Relaxed structures: GaP

Films of GaP with (10-10) faces were cut to different thicknesses. Each has the bulk's composition, and bare surfaces. The in-plane lattice was held at the bulk's, and all atoms relaxed.

The (10-10) surface of GaP (P63mc), 6.6 Å film, relaxed in r2SCAN (our DFT code):
8
Lattice="3.842 0 0 0 6.3372 0 0 0 17.4257" pbc="T T F"
P 1.921 3.958 6.284
Ga 1.921 6.099 6.99
Ga 0 3.307 7.472
P 0 0.895 7.622
P 0 4.064 9.804
Ga 0 0.139 9.954
Ga 1.921 2.93 10.436
P 1.921 0.79 11.142

The (10-10) surface of GaP (P63mc), 10.0 Å film, relaxed in r2SCAN (our DFT code):
12
Lattice="3.842 0 0 0 6.3372 0 0 0 20.745" pbc="T T F"
P 1.921 3.921 6.29
Ga 1.921 6.06 6.971
Ga 0 3.294 7.5
P 0 0.877 7.595
P 0 4.016 9.785
Ga 0 0.053 9.864
Ga 1.921 3.222 10.881
P 1.921 0.848 10.96
P 1.921 4.046 13.15
Ga 1.921 0.125 13.245
Ga 0 2.892 13.774
P 0 0.752 14.455

The (10-10) surface of GaP (P63mc), 13.3 Å film, relaxed in r2SCAN (our DFT code):
16
Lattice="3.842 0 0 0 6.3372 0 0 0 24.0643" pbc="T T F"
P 1.921 3.904 6.288
Ga 1.921 6.044 6.964
Ga 0 3.284 7.504
P 0 0.864 7.588
Ga 0 0.026 9.848
P 0 3.996 9.788
P 1.921 0.845 10.934
Ga 1.921 3.219 10.902
P 1.921 4.014 13.13
Ga 1.921 0.051 13.162
Ga 0 3.195 14.216
P 0 0.827 14.277
P 0 4.032 16.477
Ga 0 0.115 16.561
Ga 1.921 2.876 17.101
P 1.921 0.735 17.776

The (10-10) surface of GaP (P63mc), 16.6 Å film, relaxed in r2SCAN (our DFT code):
20
Lattice="3.842 0 0 0 6.3372 0 0 0 27.3837" pbc="T T F"
P 1.921 3.895 6.285
Ga 1.921 6.035 6.959
Ga 0 3.276 7.501
P 0 0.855 7.583
Ga 0 0.016 9.842
P 0 3.986 9.785
P 1.921 0.839 10.927
Ga 1.921 3.215 10.904
Ga 1.921 0.029 13.146
P 1.921 3.998 13.132
Ga 0 3.197 14.237
P 0 0.83 14.251
Ga 0 0.046 16.48
P 0 4.007 16.457
Ga 1.921 3.185 17.542
P 1.921 0.818 17.599
P 1.921 4.024 19.801
Ga 1.921 0.107 19.883
Ga 0 2.867 20.424
P 0 0.726 21.099

The (10-10) surface of GaP (P63mc), 16.6 Å film, relaxed in PBEsol (VASP):
20
Lattice="3.8305 0 0 0 6.3157 0 0 0 27.3837" pbc="T T F"
P 1.915 3.869 6.284
Ga 1.915 6.003 6.991
Ga 0 3.274 7.518
P 0 0.859 7.6
Ga 0 0.02 9.849
P 0 3.974 9.792
P 1.915 0.837 10.936
Ga 1.915 3.205 10.909
Ga 1.915 0.03 13.149
P 1.915 3.985 13.132
Ga 0 3.188 14.235
P 0 0.827 14.252
P 0 3.995 16.448
Ga 0 0.047 16.475
Ga 1.915 3.178 17.535
P 1.915 0.816 17.592
P 1.915 4.017 19.784
Ga 1.915 0.116 19.866
Ga 0 2.845 20.393
P 0 0.711 21.099
